Crystal record: BaCaSn2O6 (I-42m)

BaCaSn2O6 was built from SrCaTi2O6 (I-42m; itself made from SrTiO3 by substitution) by replacing Sr by Ba, then replacing Ti by Sn.

VASP relaxed the cell in PBEsol, with PBE PAW potentials (O, Ca_sv, Sn_d, Ba_sv), a 520 eV cutoff, Gaussian smearing of 0.02 eV. That geometry also served for the hybrid r2SCANh (our DFT code). A copy was also relaxed with the machine-learned potential MACE-MPA-0+D3(BJ) and r2SCAN (our DFT code).

Computing times, on virtual CPUs of a shared Intel Xeon (Granite Rapids) server
Method | k-points | One run
PBEsol (VASP) | 6×6×6 | not given
r2SCAN (our DFT code) | 6×6×6 | 57 s on 1 CPU
r2SCANh (our DFT code) | 3×3×3 | 1.7 min on 1 CPU
MACE-MPA-0+D3(BJ) | n/a | under 1 s on 1 CPU
One run is the wall time to compute the 10-atom cell from scratch, at fixed geometry with those k-points, plus any analysis of its bands, orbitals and charges, which differs between methods.

A machine-learned potential finds that this structure, once disturbed, distorts and gains at least 6 meV per atom.

{"space_group": "I-42m (No. 121)", "abc_angstrom": [5.685, 5.685, 8.28], "angles": [90, 90, 90], "sites": [["O", "8i", 0.3074, 0.3074, 0.2724], ["O", "4c", 0, 0.5, 0], ["Ca", "2a", 0, 0, 0], ["Sn", "4d", 0, 0.5, 0.25], ["Ba", "2b", 0, 0, 0.5]]}

Ca has 8 O at 2.44 to 2.84 Å.

Band gap (eV): PBEsol gives 1.62, r2SCANh gives 3.16, r2SCAN gives 2.39
Formation energy (eV/atom): PBEsol gives −2.294, MACE-MPA-0+D3(BJ) gives −2.450, r2SCAN gives −2.427
Volume per atom (Å³): PBEsol gives 13.38, MACE-MPA-0+D3(BJ) gives 13.55, r2SCAN gives 13.34
Harmonic-mean electron mass (m_e): PBEsol gives 0.287, r2SCAN gives 0.300

In PBEsol the gap is direct; the valence edge is mainly O p; the conduction edge is mainly Sn s and O s.

At 0 K, MACE-MPA-0+D3(BJ) finds it unstable, with imaginary vibration at the zone centre (down to 123i cm⁻¹).